Crystal record: CoAl2 (Fm-3m)

This crystal was built from CoSi2 (Fm-3m) by replacing Si by Al.

The geometry is from r2SCAN (our DFT code, 500 eV cutoff) under symmetry constraints. Single-point runs followed with RPA@r2SCAN (VASP). Values from the hybrid HSE06 (our DFT code) and PBEsol (our DFT code) follow a separate relaxation.

Computing times, on virtual CPUs of a shared AMD EPYC server
Method | k-points | One run
r2SCAN (our DFT code) | 13×13×13 | 10 s on 1 CPU
r2SCAN (GPAW) | 13×13×13 | not given
PBEsol (our DFT code) | 13×13×13 | 5.8 s on 1 CPU
MGGAC (VASP) | 13×13×13 | not given
r2SCAN+rVV10 (our DFT code) | 13×13×13 | 8.8 s on 1 CPU
HSE06 (our DFT code) | 11×11×11 | 58 s on 4 CPUs
RPA@r2SCAN (VASP) | n/a | not given
PBEsol+DMFT (w2dynamics) | 18×18×18 | not given
One run is the wall time to compute the 3-atom cell from scratch, at fixed geometry with those k-points, plus any analysis of its bands, orbitals and charges, which differs between methods. The RPA's time for a cell covers about twenty starts of its program, on the primitive cell and several k-meshes, which count as one run. DMFT's k-points and times are for primitive cells, which can have fewer atoms, and one run covers its bands and all the iterations of its loop.

The properties listed below are for a state with no moment on Co. The RPA's numerical error is about 5 meV per atom in a crystal with a clear gap and 15 in one without, or at times three times that, so it doesn't resolve smaller differences. Its formation energies count from magnetic elements whose own energies can be 0.1 to 0.2 eV per atom off. HSE06 tends to make a metal's bands too wide and its moments too large, so a GGA is often nearer to measurement. The density of states is a broadened average over interpolated bands, and can be 20% or more from the value at the Fermi level itself.

Property | r2SCAN | HSE06 | PBEsol | RPA@r2SCAN
Formation energy (eV/atom) | −0.199 | −0.079 | −0.279 | −0.206
Volume per atom (Å³) | 14.74 | 14.56 | 14.67 | n/a
Bulk modulus (GPa) | 126 | 129 | 125 | n/a
Density of states at E_F (states/eV per atom) | 0.61 | 0.49 | 0.62 | n/a
Shear modulus (GPa) | 55 | 52 | 53 | n/a
Debye temperature from elasticity (K) | 490 | 476 | 478 | n/a

It has no band gap in r2SCAN. It has none in HSE06 either. Dynamical mean-field theory (PBEsol+DMFT in w2dynamics; U = 7.3 eV and J = 0.88 eV on Co d) describes the paramagnet at 600 K. Such results depend on U and J. The paramagnet is a Fermi liquid. It has a mass enhancement of 1.3 and no large unscreened d moment.

At 0 K, PBEsol finds no imaginary vibration at the zone centre.

The crystal is cubic (Fm-3m). Its primitive cell in JSON:
{"lattice_angstrom": [[0.0, 2.8068, 2.8068], [2.8068, 0.0, 2.8068], [2.8068, 2.8068, 0.0]], "species": ["Al", "Al", "Co"], "fractional": [[0.25, 0.25, 0.25], [0.75, 0.75, 0.75], [0.0, 0.0, 0.0]]}